Relaxed structures: Sc3In2Al3N8

Shear strain was applied to Sc3In2Al3N8 between [100] and [010]. The strain is the decrease of the right angle between them, in hundredths of a radian. Indices refer to the conventional cell of the ordered crystal (C2/m). On the tetragonal axes of the simpler crystal in which Al and Sc aren't told apart, [010] is of the type <100> and [100] is of the type <101>. Only the atoms relaxed in the strained cells.

Sc3In2Al3N8 (C2/m), +1.12% shear strain between [100] and [010], relaxed in PBEsol (VASP):
{"group": "P-1", "cell": {"a": 4.433, "b": 5.343, "c": 8.18, "alpha": 77.08, "beta": 74.36, "gamma": 66.13}, "sites": [["Al", "1d", 0.5, 0, 0], ["Al", "2i", 0.2529, 0.6163, 0.882], ["In", "2i", 0.0001, 0.7518, 0.2467], ["N", "1a", 0, 0, 0], ["N", "1g", 0, 0.5, 0.5], ["N", "2i", 0.2579, 0.8526, 0.6322], ["N", "2i", 0.2672, 0.3619, 0.1058], ["N", "2i", 0.4896, 0.2544, 0.7672], ["Sc", "1h", 0.5, 0.5, 0.5], ["Sc", "2i", 0.2534, 0.1293, 0.3624]]}

Sc3In2Al3N8 (C2/m), +2.25% shear strain between [100] and [010], relaxed in PBEsol (VASP):
{"group": "P-1", "cell": {"a": 4.433, "b": 5.32, "c": 8.177, "alpha": 77.21, "beta": 74.44, "gamma": 66.67}, "sites": [["Al", "1d", 0.5, 0, 0], ["Al", "2i", 0.2552, 0.6162, 0.8819], ["In", "2i", 0.0006, 0.2482, 0.7534], ["N", "1a", 0, 0, 0], ["N", "1g", 0, 0.5, 0.5], ["N", "2i", 0.2582, 0.8526, 0.6323], ["N", "2i", 0.2684, 0.3618, 0.1058], ["N", "2i", 0.4901, 0.2544, 0.7672], ["Sc", "1h", 0.5, 0.5, 0.5], ["Sc", "2i", 0.2528, 0.1294, 0.3624]]}

Sc3In2Al3N8 (C2/m), +3.38% shear strain between [100] and [010], relaxed in PBEsol (VASP):
{"group": "P-1", "cell": {"a": 4.433, "b": 5.297, "c": 8.174, "alpha": 77.35, "beta": 74.52, "gamma": 67.22}, "sites": [["Al", "1d", 0.5, 0, 0], ["Al", "2i", 0.2572, 0.616, 0.8819], ["In", "2i", 0.0012, 0.2482, 0.7534], ["N", "1a", 0, 0, 0], ["N", "1g", 0, 0.5, 0.5], ["N", "2i", 0.2585, 0.8525, 0.6323], ["N", "2i", 0.2693, 0.3617, 0.1059], ["N", "2i", 0.4906, 0.2544, 0.7672], ["Sc", "1h", 0.5, 0.5, 0.5], ["Sc", "2i", 0.2521, 0.1294, 0.3624]]}
